Computed properties of NbPt2Se3Te3 (P3m1)

This crystal was built from VPt2Se3Te3 (P3m1; itself made from PtSe2 by substitution) by replacing V by Nb.

Method
The geometry is from r2SCAN+D3(BJ) (VASP, 500 eV cutoff) under symmetry constraints. Single-point runs followed with the hybrid HSE06+D3(BJ) (VASP). Values from rev-vdW-DF2 (VASP) follow a separate relaxation.

Computing times, on virtual CPUs of a shared Intel Xeon server
Method | k-points | One run
r2SCAN+D3(BJ) (VASP) | 10×10×2 | not given
r2SCAN+D3(BJ) (GPAW) | 10×10×2 | 8.3 min on 8 CPUs
rev-vdW-DF2 (VASP) | 10×10×2 | not given
v2-sregTM (VASP) | 10×10×2 | not given
HSE06+D3(BJ) (VASP) | 10×10×2 | not given
PBEsol+DMFT (w2dynamics) | 10×10×2 | not given
One run is the wall time to compute the 9-atom cell from scratch, at fixed geometry with those k-points, plus any analysis of its bands, orbitals and charges, which differs between methods. HSE06+D3(BJ) (VASP) takes its exact exchange from every second k-point along each axis. DMFT's k-points and times are for primitive cells, which can have fewer atoms, and one run covers its bands and all the iterations of its loop.

A machine-learned potential finds that this structure, once disturbed, distorts and gains at least 7 meV per atom. HSE06+D3(BJ) tends to make a metal's bands too wide and its moments too large, so a GGA is often nearer to measurement. The density of states is a broadened average over interpolated bands, and can be 20% or more from the value at the Fermi level itself.

Structure
Trigonal, P3m1 (No. 156), with a = 3.796 Å, c = 17.305 Å
Nb 1a (0, 0, 0.6803)
Se 1c (2/3, 1/3, 0.2317), 1b (1/3, 2/3, 0.0937), 1b (1/3, 2/3, 0.7662)
Te 1c (2/3, 1/3, 0.5769), 1b (1/3, 2/3, 0.3907), 1c (2/3, 1/3, 0.9349)
Pt 1a (0, 0, 0.0186), 1a (0, 0, 0.3070)

Properties
Property | Method and value
Formation energy (eV/atom) | r2SCAN+D3(BJ) gives −0.489, rev-vdW-DF2 gives −0.408
Volume per atom (Å³) | r2SCAN+D3(BJ) gives 24.00, rev-vdW-DF2 gives 23.85
Density of states at E_F (states/eV per atom) | r2SCAN+D3(BJ) gives 0.44, HSE06+D3(BJ) gives 0.31, rev-vdW-DF2 gives 0.50

It has no band gap in r2SCAN+D3(BJ). It has none in HSE06+D3(BJ) either. Dynamical mean-field theory (PBEsol+DMFT in w2dynamics; U = 3 eV and J = 0.48 eV on Nb d; a static U of 3 eV on Se p and 2 eV on Te p) describes the paramagnet at 600 K. Such results depend on U and J, and some true Mott insulators stay metals. The paramagnet is a Fermi liquid. It has a mass enhancement of 1.2 and no large unscreened d moment.